Computed properties of LaSc2In2N5 (R3m)

LaSc2In2N5 was derived from YSc2In2N5 (R3m; itself made from ScN by substitution) by replacing Y by La.

How was it computed?
VASP relaxed the cell in PBE, with PBE PAW potentials (N, Sc_sv, In_d, La), a 520 eV cutoff, Gaussian smearing of 0.02 eV, at least 30 steps in each loop of a response to a field. A copy was also relaxed with the machine-learned potential PET-OMAD-S+D3(BJ).

Computing times, on virtual CPUs of a shared server
Method | k-points | One run
PBE (VASP) | 8×8×8 | 4.2 min on 1 CPU
PET-OMAD-S+D3(BJ) | n/a | under 1 s on 1 CPU
One run is the wall time to compute the 10-atom cell from scratch, at fixed geometry with those k-points, plus any analysis of its bands, orbitals and charges, which differs between methods.

In PBE, the valence edge lies off the points of symmetry and was only roughly located, which at times puts the hole mass 10% or more off.

Where are the atoms?
The crystal is trigonal (R3m). Its primitive cell in extended XYZ format, in Å:
10
Lattice="1.6914 -2.9295 0 -1.6914 -2.9295 0 0 1.953 -13.549" pbc="T T T"
N 0 0 -12.41
N 0 -3.906 -9.698
N 0 -1.953 -6.523
N 0 0 -4.031
N 0 -3.906 -1.302
Sc 0 0 -0.045
Sc 0 -3.906 -5.206
La 0 0 -8.116
In 0 -1.953 -11.004
In 0 -1.953 -2.635

La has 6 N at 2.51 to 2.52 Å; Sc has 6 N at 2.28 to 2.36 Å; In has 6 N at 2.35 to 2.41 Å.

What is known of its stability?
At 0 K, PET-OMAD-S+D3(BJ) finds a vibration that is very soft or unstable.

What does the calculation predict?
Property | PBE | PET-OMAD-S+D3(BJ)
Band gap (eV) | 0.93 | n/a
Formation energy (eV/atom) | −0.814 | −1.054
Volume per atom (Å³) | 13.43 | 12.61
Harmonic-mean electron mass (m_e) | 0.655 | n/a
Harmonic-mean hole mass (m_e) | 0.61 | n/a

In PBE the gap is indirect; the valence edge is mainly N p; the conduction edge is mainly La d and Sc d. mBJ in the program VASP has no result, as it failed a test of convergence.